MgPbSn2O6 (R3)

MgPbSn2O6 was modelled from MgTiO3 (R-3) by replacing 50% of the Mg by Ge in an ordered pattern, then replacing Ti by Sn, then replacing Ge by Pb.

How was it computed?
The geometry is from PBE (GPAW, 800 eV cutoff) under symmetry constraints. Single-point runs followed with the hybrid HSE06 (VASP). Values from the machine-learned potential MACE-MPA-0 follow a separate relaxation.

Computing times, on virtual CPUs of a shared server
Method | k-points | One run
PBE (GPAW) | 5×5×5 | 3.3 min on 2 CPUs
mBJ (VASP) | 5×5×5 | not given
HSE06 (VASP) | 3×3×3 | not given
MACE-MPA-0 | n/a | under 1 s on 1 CPU
One run is the wall time to compute the 10-atom cell from scratch, at fixed geometry with those k-points, plus any analysis of its bands, orbitals and charges, which differs between methods.

Spin-orbit coupling is left out of the properties listed below, though the crystal holds Pb. In PBE, the valence edge lies off the points of symmetry and was only roughly located, which at times puts the hole mass 10% or more off.

What does the calculation predict?
Property | Method and value
Band gap (eV) | PBE gives 1.80, HSE06 gives 2.96
Formation energy (eV/atom) | PBE gives −1.690, MACE-MPA-0 gives −1.857
Volume per atom (Å³) | PBE gives 13.35, MACE-MPA-0 gives 13.35
Bulk modulus (GPa) | MACE-MPA-0 gives 108
Harmonic-mean electron mass (m_e) | PBE gives 0.690
Harmonic-mean hole mass (m_e) | PBE gives 2.02

In PBE the gap is indirect; the valence edge is mainly O p and Pb s; the conduction edge is mainly Sn s and O p.

What is known of its stability?
At 0 K, MACE-MPA-0 finds no imaginary vibration in a supercell of 80 atoms.

Where are the atoms?
{"space_group": "R3 (No. 146, hexagonal axes)", "abc_angstrom": [5.547, 5.547, 15.03], "angles": [90, 90, 120], "sites": [["O", "9b", 0.3553, 0.2548, 0.0852], ["O", "9b", 0.0054, 0.32, 0.2404], ["Pb", "3a", 0, 0, 0.3772], ["Mg", "3a", 0, 0, 0.6415], ["Sn", "3a", 0, 0, 0.1562], ["Sn", "3a", 0, 0, 0.8482]]}